Computed properties of In2GaSb2P (Cm)

In2GaSb2P was derived from In2GaSb2Bi (Cm; itself made from InSb by substitution) by replacing Bi by P.

Method
We optimised the atoms and lattice with plane-wave PBE in our DFT code, keeping the symmetry. For comparison we relaxed it with the machine-learned potential PET-MAD-S 1.6.

Computing times, on virtual CPUs of a shared Intel Xeon (Granite Rapids) server
Method | k-points | One run
PBE (our DFT code) | 6×4×6 | 2.2 min on 1 CPU
TPSS (VASP) | 6×4×6 | not given
PET-MAD-S 1.6 | n/a | under 1 s on 1 CPU
One run is the wall time to compute the 6-atom cell from scratch, at fixed geometry with those k-points, plus any analysis of its bands, orbitals and charges, which differs between methods.

The formation energy's elemental references include orthorhombic P.

Structure
The crystal is monoclinic (Cm). Its primitive cell in fractional coordinates:
a, b, c = 4.429, 6.271, 7.641 Å; α, β, γ = 66.11°, 106.85°, 90°
Ga 0.32 0.6639 0.64
In 0.011 0.9741 0.022
In 0.6698 0.3605 0.3397
Sb 0.4941 0.2694 0.9882
Sb 0.8312 0.8974 0.6623
P 0.1739 0.5847 0.3478

Ga has 1 P at 2.39 and 3 Sb at 2.70 Å.

Properties
Property | PBE | PET-MAD-S 1.6
Formation energy (eV/atom) | −0.163 | −0.264
Volume per atom (Å³) | 30.67 | 29.52
Bulk modulus (GPa) | 46 | 51
Highest TO phonon at Γ (cm⁻¹) | 316 | 332

It has no band gap in PBE.

Stability
At 0 K, PBE finds no imaginary vibration at the zone centre.